Relaxed structures: Ga2AsSb

Biaxial strain was applied to Ga2AsSb in the (10-10) plane. Positive strain is tensile. Indices refer to the conventional cell of the ordered crystal (R3m). On the cubic axes of the simpler crystal in which As and Sb aren't told apart, (10-10) is of the type {211}. The atoms and the rest of the lattice relaxed, so that the only stress is the imposed one.

Ga2AsSb (R3m), -1% biaxial strain in the (10-10) plane, relaxed in PBEsol (VASP):
{"group": "Cm", "cell": {"a": 7.27, "b": 4.127, "c": 13.678, "beta": 99.92}, "sites": [["As", "2a", 0.1903, 0.5, 0.069], ["As", "2a", 0.4361, 0, 0.3049], ["Ga", "2a", 0.0046, 0, 0.0149], ["Ga", "2a", 0.2482, 0, 0.7496], ["Ga", "2a", 0.2503, 0.5, 0.2507], ["Ga", "2a", 0.4943, 0, 0.4855], ["Sb", "2a", 0.1862, 0, 0.5558], ["Sb", "2a", 0.44, 0.5, 0.8197]]}

Ga2AsSb (R3m), +1% biaxial strain in the (10-10) plane, relaxed in PBEsol (VASP):
{"group": "Cm", "cell": {"a": 7.174, "b": 4.211, "c": 13.964, "beta": 100.14}, "sites": [["As", "2a", 0.0656, 0.5, 0.6942], ["As", "2a", 0.3108, 0, 0.9302], ["Ga", "2a", 0.004, 0.5, 0.515], ["Ga", "2a", 0.2489, 0.5, 0.2511], ["Ga", "2a", 0.2499, 0, 0.7499], ["Ga", "2a", 0.4952, 0.5, 0.9858], ["Sb", "2a", 0.0602, 0, 0.1801], ["Sb", "2a", 0.3153, 0.5, 0.4438]]}

Ga2AsSb (R3m), +2% biaxial strain in the (10-10) plane, relaxed in PBEsol (VASP):
{"group": "Cm", "cell": {"a": 7.131, "b": 4.252, "c": 14.106, "beta": 100.24}, "sites": [["As", "2a", 0.0661, 0.5, 0.6938], ["As", "2a", 0.3111, 0, 0.9299], ["Ga", "2a", 0.0034, 0.5, 0.5152], ["Ga", "2a", 0.2481, 0.5, 0.2514], ["Ga", "2a", 0.2497, 0, 0.7501], ["Ga", "2a", 0.4948, 0.5, 0.9861], ["Sb", "2a", 0.0607, 0, 0.18], ["Sb", "2a", 0.3161, 0.5, 0.4436]]}

Ga2AsSb (R3m), +2% biaxial strain in the (10-10) plane, other dimensions held, relaxed in PBEsol (VASP):
{"group": "Cm", "cell": {"a": 7.221, "b": 4.252, "c": 14.089, "beta": 99.84}, "sites": [["As", "2a", 0.1893, 0.5, 0.07], ["As", "2a", 0.4344, 0, 0.3062], ["Ga", "2a", 0.0052, 0, 0.014], ["Ga", "2a", 0.2503, 0.5, 0.2501], ["Ga", "2a", 0.2512, 0, 0.7489], ["Ga", "2a", 0.4963, 0, 0.4851], ["Sb", "2a", 0.1841, 0, 0.5561], ["Sb", "2a", 0.4391, 0.5, 0.8196]]}
